Magnetic moments of MgVOF3 (C2221)

The starting structure is that of LiVOF3 (P21), with Li replaced by Mg.

Method
VASP relaxed the atoms and the lattice in PBE+U, with PBE PAW potentials (O, F, Mg, V_pv), a 520 eV cutoff, Gaussian smearing of 0.05 eV, U = 3.25 eV on V d and 5×4×5 k-points along the computed cell's own vectors. r2SCAN was run once at that geometry, with no U, from the same starting spins. The spins are collinear and spin–orbit coupling is left out, so no moment has an orbital part. An atom's moment is the part within a sphere round it, so the atoms' moments needn't add up to the cell's. In a test, such moments on V to Ni lay typically 0.2 to 0.4 μB from measured ordered moments. In a test, a search of spin orders like the one below ended with antiparallel spins for three in four known antiferromagnets, and with parallel ones for seven in eight ferromagnets.

Computing times, on virtual CPUs of a shared server
Method | k-points | Work | Runs | Total CPU time
PBE+U (VASP) | 5×4×5 | 1 cell of 12 atoms, relaxed | 6 | 3.6 h
r2SCAN (VASP) | 5×4×5 | 1 cell of 12 atoms, fixed geometry | 1 | 32 min
A total includes any relaxation, mostly from another method's geometry, and further runs for band edges, spin states, other properties or references, whose cells and meshes can differ.

The PBE+U formation energy is against the pure elements, each relaxed by the same method but with no U on V. It includes the fitted corrections of Wang et al. (2021) that the Materials Project uses: −0.687 eV for each O, −0.462 eV for each F and −1.700 eV for each V. In a test on known compounds, such values lay typically 0.05 eV per atom from measured enthalpies, and over 0.18 in one case of ten. It doesn't show whether the crystal is stable against other compounds.

Structure
The crystal is orthorhombic (C2221). Its 12-atom cell in fractional coordinates:
a, b, c = 5.55, 5.585, 5.682 Å; α, β, γ = 90°, 119.23°, 90°
O 0.5433 0.7698 0.0865
O 0.4567 0.2698 0.9135
F 0.0557 0.5421 0.5777
F 0.9613 0.7698 0.9225
F 0.5219 0.9974 0.5777
F 0.4781 0.4974 0.4223
F 0.0387 0.2698 0.0775
F 0.9443 0.0421 0.4223
Mg 0.2508 0.2698 0.5016
Mg 0.7492 0.7698 0.4984
V 0.715 0.0198 0
V 0.285 0.5198 0

Spin moments in μB, in the same order of atoms:
PBE+U: −0.06 −0.06 0.00 0.00 0.00 0.00 0.00 0.00 0.00 0.00 1.94 1.94
r2SCAN: −0.08 −0.08 0.01 0.01 0.01 0.01 0.01 0.01 0.00 0.00 1.92 1.92

Results
Property | Method and value
Net spin moment of the 12-atom cell | PBE+U gives 4.00 μB, r2SCAN gives 4.00 μB
Formation energy | PBE+U gives −3.271 eV/atom
Volume | PBE+U gives 12.81 Å³ per atom

In PBE+U the state given has parallel spins, and a gap at the computed k-points. Its spins started with sizes of 3 μB on V. The crystal was first relaxed from a start with parallel spins, and two other patterns of signs were then tried at that geometry. The first state is the one given. The nearest other had antiparallel spins that cancel, and lay within 1 meV per atom of V of it, above or below. So small a difference leaves the true order open. The relaxation kept the symmetry of the atoms and their starting spins. Any distortions of under 0.02 Å were then averaged out. The crystal started in the space group P21 and ended in C2221.